Crystal record: Ce2Pt4ZnPb3 (P-4m2)

This crystal was derived from La2Pt4ZnSn3 (P-4m2) by replacing La by Ce, then replacing Sn by Pb.

GPAW relaxed the cell in PBEsol, with GPAW's PBE PAW data sets, plane waves to 550 eV, Gaussian smearing of 0.1 eV. That geometry also served for the hybrid HSE06 (VASP) and PBEsol+SOC (VASP).

Computing times, on virtual CPUs of a shared Intel Xeon server
Method | k-points | One run
PBEsol (GPAW) | 7×7×3 | 3.6 min on 8 CPUs
PBEsol+SOC (VASP) | 7×7×3 | not given
r2SCAN (GPAW) | 7×7×3 | 9.9 min on 8 CPUs
HSE06 (VASP) | 8×8×4 | not given
One run is the wall time to compute the 10-atom cell from scratch, at fixed geometry with those k-points, plus any analysis of its bands, orbitals and charges, which differs between methods. HSE06 (VASP) takes its exact exchange from every second k-point along each axis.

A machine-learned potential finds that this structure, once disturbed, distorts and gains at least 84 meV per atom. HSE06 tends to make a metal's bands too wide and its moments too large, so a GGA is often nearer to measurement. The density of states is a broadened average over interpolated bands, and can be 20% or more from the value at the Fermi level itself. The spins were started parallel, and another order may lie lower.

Property | Method and value
Formation energy (eV/atom) | PBEsol gives −0.420
Spin moment per atom (μB) | PBEsol gives 0.14, HSE06 gives 0.22, PBEsol+SOC gives 0.13
Volume per atom (Å³) | PBEsol gives 21.64
Density of states at E_F (states/eV per atom) | PBEsol gives 2.46, HSE06 gives 0.42, PBEsol+SOC gives 2.13

It has no band gap in PBEsol, and the states at the Fermi level are mainly Ce f. It has none in HSE06 either. The machine-learned potential PET-OMat-S disagrees on the volume per atom, giving 23.18 Å³. OFR2 in the program VASP has no result, as it failed a test of convergence.

At 0 K, the machine-learned potential PET-OMat-S finds it unstable, with imaginary vibration in a supercell of 40 atoms (down to 38i cm⁻¹).

{"space_group": "P-4m2 (No. 115)", "abc_angstrom": [4.197, 4.197, 12.289], "angles": [90, 90, 90], "sites": [["Zn", "1c", 0.5, 0.5, 0.5], ["Pb", "1d", 0, 0, 0.5], ["Pb", "2g", 0.5, 0, 0.1398], ["Ce", "2g", 0, 0.5, 0.2728], ["Pt", "1a", 0, 0, 0], ["Pt", "1b", 0.5, 0.5, 0], ["Pt", "2g", 0.5, 0, 0.3569]]}